Relaxed structures: PtSn4

Films of PtSn4 were cut with (001) or (110) faces. Each has the bulk's composition, and bare surfaces. The in-plane lattice was held at the bulk's, and all atoms relaxed.

The (110) surface of PtSn4 (Ccce), 8.3 Å film, relaxed in LDA (VASP):
15
Lattice="6.3708 0 0 0 6.4825 0 0 0 20.8668" pbc="T T F"
Sn 1.427 6.308 6.773
Sn 4.335 6.267 7.627
Sn 4.107 3.264 7.775
Pt 6.211 1.638 8.026
Sn 1.146 3.896 8.489
Sn 2.031 0.906 9.446
Sn 5.197 4.871 10.346
Pt 3.097 3.136 10.433
Sn 5.197 1.401 10.521
Sn 2.031 5.367 11.421
Sn 1.146 2.377 12.378
Pt 6.211 4.635 12.841
Sn 4.107 3.009 13.091
Sn 4.335 0.006 13.239
Sn 1.427 6.448 14.094
